Crystal record: Y4AsBi3 (Cmmm)

This crystal was built from Y4AsSb3 (Cmmm) by replacing Sb by Bi.

The geometry is from r2SCAN (our DFT code, 500 eV cutoff) under symmetry constraints. Single-point runs followed with rev-vdW-DF2 (VASP). Values from PBEsol (our DFT code) and the machine-learned potential PET-MAD-S 1.6 follow a separate relaxation.

Computing times, on virtual CPUs of a shared AMD EPYC server
Method | k-points | One run
r2SCAN (our DFT code) | 6×6×10 | 93 s on 1 CPU
PBEsol (our DFT code) | 6×6×10 | 56 s on 1 CPU
rev-vdW-DF2 (VASP) | 6×6×10 | not given
LAK (VASP) | 6×6×10 | not given
mBEEF (VASP) | 6×6×10 | not given
HSE06 (our DFT code) | 5×5×8 | 52 s on 8 CPUs
PET-MAD-S 1.6 | n/a | under 1 s on 1 CPU
One run is the wall time to compute the 8-atom cell from scratch, at fixed geometry with those k-points, plus any analysis of its bands, orbitals and charges, which differs between methods.

The density of states is a broadened average over interpolated bands, and can be 20% or more from the value at the Fermi level itself.

Property | r2SCAN | PBEsol | PET-MAD-S 1.6 | rev-vdW-DF2
Formation energy (eV/atom) | −1.282 | −1.088 | −1.284 | n/a
Volume per atom (Å³) | 29.78 | 28.62 | 29.74 | n/a
Bulk modulus (GPa) | n/a | 65 | 55 | n/a
Density of states within 0.4 eV of E_F (states/eV per atom) | 0.13 | 0.19 | n/a | 0.18
Shear modulus (GPa) | n/a | 37 | 33 | n/a
Debye temperature from elasticity (K) | n/a | 237 | 226 | n/a

It has no band gap in r2SCAN, and the states at the Fermi level are mainly Y d and Bi p. It has none in HSE06 either.

At 0 K, r2SCAN finds no imaginary vibration at the zone centre.

The crystal is orthorhombic (Cmmm). Its primitive cell in extended XYZ format, in Å:
8
Lattice="4.3957 -6.2011 0 4.3957 6.2011 0 0 0 4.3707" pbc="T T T"
As 0 0 2.185
Y 2.069 0 0
Y 6.722 0 0
Y 4.396 -3.201 2.185
Y 4.396 3.201 2.185
Bi 4.396 0 2.185
Bi 2.198 3.101 0
Bi 2.198 -3.101 0